Relaxed structures: Mg4Ta3TiN8

One point defect at a time was put into Mg4Ta3TiN8: N vacancy (next to 3 Mg, 2 Ta and 1 Ti); Ti-on-Mg antisite (site 1 of 2); Mg vacancy (site 2 of 2). The perfect cell has 32 atoms. Its lattice was held, and the atoms relaxed.

A neutral N vacancy (next to 3 Mg, 2 Ta and 1 Ti) in Mg4Ta3TiN8 (R-3m), 32-atom cell, relaxed in r2SCAN:
31
Lattice="3.0397 -5.2649 0 3.0397 5.2649 0 0 3.51 10.2396" pbc="T T T"
Mg 1.521 -2.625 0.001
Mg 3.034 -0.005 0.001
N 3.042 -3.509 1.342
N 1.521 -0.878 1.345
N 4.56 -0.88 1.342
N 3.037 1.757 1.316
Ti 3.038 -1.754 2.557
Ta 1.518 0.878 2.557
Ta 4.559 0.878 2.566
Ta 3.039 3.512 2.557
N 3.045 0.005 3.791
N 1.52 2.632 3.781
N 4.558 2.626 3.791
N 3.03 5.271 3.822
Mg 1.521 -0.878 5.118
Mg 0.033 1.779 5.1
Mg 3.015 1.769 5.117
Mg 1.515 4.347 5.1
N 3.049 -1.761 6.411
N 1.512 0.873 6.449
N 3.039 3.519 6.449
Ta 3.015 -0.017 7.686
Ta 1.521 2.632 7.676
Ta 4.562 2.663 7.686
Ti 3.08 5.242 7.701
N 3.023 1.764 8.93
N 1.517 4.373 8.896
N 4.554 4.391 8.939
N 3.05 7.03 8.896
Mg 4.558 0.879 10.218
Mg 0.003 3.508 10.238

A neutral N vacancy (next to 3 Mg, 2 Ta and 1 Ti) in Mg4Ta3TiN8 (R-3m), 32-atom cell, relaxed in PBEsol:
31
Lattice="3.0281 -5.2448 0 3.0281 5.2448 0 0 3.4965 10.2253" pbc="T T T"
Mg 1.516 -2.613 0.002
Mg 0.006 -0.003 0
Mg 3.021 -0.006 0.002
N 3.031 -3.493 1.339
N 1.518 -0.876 1.343
N 4.54 -0.878 1.339
N 3.025 1.75 1.313
Ti 3.027 -1.748 2.554
Ta 1.512 0.875 2.555
Ta 4.541 0.875 2.559
Ta 3.027 3.498 2.555
N 3.033 0.002 3.783
N 1.511 2.624 3.775
N 4.543 2.617 3.783
N 3.019 5.25 3.814
Mg 1.515 -0.875 5.11
Mg 0.027 1.769 5.096
Mg 3.008 1.76 5.111
Mg 1.51 4.337 5.096
N 3.036 -1.753 6.404
N 1.504 0.868 6.441
N 3.029 3.508 6.441
Ta 2.997 -0.02 7.678
Ta 1.514 2.622 7.663
Ta 4.544 2.66 7.678
Ti 3.073 5.219 7.693
N 3.016 1.755 8.913
N 1.514 4.363 8.881
N 4.535 4.374 8.924
N 3.035 6.997 8.881
Mg 4.541 0.875 10.202

A neutral Ti-on-Mg antisite (site 1 of 2) in Mg4Ta3TiN8 (R-3m), 32-atom cell, relaxed in r2SCAN:
{"group": "R-3m", "cell": {"a": 6.079, "c": 30.719}, "sites": [["Mg", "3b", 0, 0, 0.5], ["Mg", "9d", 0, 0.5, 0.5], ["Mg", "9e", 0, 0.5, 0], ["N", "6c", 0, 0, 0.1233], ["N", "6c", 0, 0, 0.3758], ["N", "18h", 0.0005, 0.5003, 0.1228], ["N", "18h", 0.002, 0.501, 0.6248], ["Ta", "18h", 0.0001, 0.5, 0.7495], ["Ti", "3a", 0, 0, 0], ["Ti", "6c", 0, 0, 0.2511]]}

A neutral Ti-on-Mg antisite (site 1 of 2) in Mg4Ta3TiN8 (R-3m), 32-atom cell, relaxed in PBEsol:
{"group": "R-3m", "cell": {"a": 6.056, "c": 30.676}, "sites": [["Mg", "3b", 0, 0, 0.5], ["Mg", "9d", 0, 0.5, 0.5], ["Mg", "9e", 0, 0.5, 0], ["N", "6c", 0, 0, 0.1233], ["N", "6c", 0, 0, 0.3757], ["N", "18h", 0.0002, 0.5001, 0.8773], ["N", "18h", 0.0021, 0.501, 0.6249], ["Ta", "18h", 0.0001, 0.5, 0.7494], ["Ti", "3a", 0, 0, 0], ["Ti", "6c", 0, 0, 0.2513]]}

A neutral Mg vacancy (site 2 of 2) in Mg4Ta3TiN8 (R-3m), 32-atom cell, relaxed in r2SCAN:
{"group": "C2/m", "cell": {"a": 10.53, "b": 6.079, "c": 10.824, "beta": 108.92}, "sites": [["Mg", "2a", 0, 0, 0], ["Mg", "2b", 0, 0.5, 0], ["Mg", "2d", 0, 0.5, 0.5], ["Mg", "4e", 0.25, 0.25, 0], ["Mg", "4f", 0.25, 0.25, 0.5], ["N", "4i", 0.123, 0.5, 0.3725], ["N", "4i", 0.1233, 0.5, 0.8708], ["N", "4i", 0.1233, 0, 0.8682], ["N", "4i", 0.1253, 0, 0.3632], ["N", "8j", 0.1254, 0.2509, 0.1308], ["N", "8j", 0.1326, 0.2571, 0.6396], ["Ta", "4i", 0.2468, 0, 0.244], ["Ta", "8j", 0.0013, 0.2464, 0.7449], ["Ti", "4i", 0.2474, 0, 0.7468]]}

A neutral Mg vacancy (site 2 of 2) in Mg4Ta3TiN8 (R-3m), 32-atom cell, relaxed in PBEsol:
{"group": "C2/m", "cell": {"a": 10.49, "b": 6.056, "c": 10.807, "beta": 108.88}, "sites": [["Mg", "2a", 0, 0, 0], ["Mg", "2b", 0, 0.5, 0], ["Mg", "2d", 0, 0.5, 0.5], ["Mg", "4e", 0.25, 0.25, 0], ["Mg", "4f", 0.25, 0.25, 0.5], ["N", "4i", 0.1232, 0.5, 0.8709], ["N", "4i", 0.1232, 0.5, 0.3719], ["N", "4i", 0.1236, 0, 0.868], ["N", "4i", 0.1249, 0, 0.364], ["N", "8j", 0.1255, 0.2515, 0.1309], ["N", "8j", 0.1324, 0.2557, 0.6389], ["Ta", "4i", 0.247, 0, 0.2444], ["Ta", "8j", 0.0011, 0.2466, 0.7452], ["Ti", "4i", 0.2473, 0, 0.7466]]}
